Orthorhombic Pd3Au2CuSn2 from first principles

This crystal was built from Pd3Ag2CuSn2 (Pmm2; itself made from Ag3Sn by substitution) by replacing Ag by Au.

Method
We optimised the atoms and lattice with plane-wave PBEsol, keeping the symmetry. For comparison we relaxed it with the machine-learned potential MACE-MPA-0 and r2SCAN.

Computing times, on virtual CPUs of a shared Intel Xeon (Granite Rapids) server
Method | k-points | One run
PBEsol | 9×7×8 | 3.2 min on 2 CPUs
r2SCAN | 9×7×8 | 2.3 min on 2 CPUs
MACE-MPA-0 | n/a | under 1 s on 1 CPU
One run is the wall time to compute the 8-atom cell from scratch, at fixed geometry with those k-points, plus any analysis of its bands, orbitals and charges, which differs between methods.

The density of states is a broadened average over interpolated bands, and can be 20% or more from the value at the Fermi level itself.

Structure
data_Pd3Au2CuSn2
_symmetry_space_group_name_H-M 'Pmm2'
_symmetry_Int_Tables_number 25
_cell_length_a 4.578
_cell_length_b 5.839
_cell_length_c 4.864
_cell_angle_alpha 90
_cell_angle_beta 90
_cell_angle_gamma 90
loop_
_atom_site_label
_atom_site_fract_x
_atom_site_fract_y
_atom_site_fract_z
Cu1 0.5 0 0.6833
Pd1 0 0.5 0.3258
Pd2 0.5 0.242 0.1768
Au1 0 0.246 0.8256
Sn1 0 0 0.3225
Sn2 0.5 0.5 0.6637

Properties
Property | Method and value
Formation energy (eV/atom) | PBEsol gives −0.294, MACE-MPA-0 gives −0.273, r2SCAN gives −0.250
Volume per atom (Å³) | PBEsol gives 16.25, MACE-MPA-0 gives 17.12, r2SCAN gives 16.63
Bulk modulus (GPa) | MACE-MPA-0 gives 115
Density of states at E_F (states/eV per atom) | PBEsol gives 0.38, r2SCAN gives 0.35

It has no band gap in PBEsol.

Stability
At 0 K, MACE-MPA-0 finds no imaginary vibration in a supercell of 64 atoms.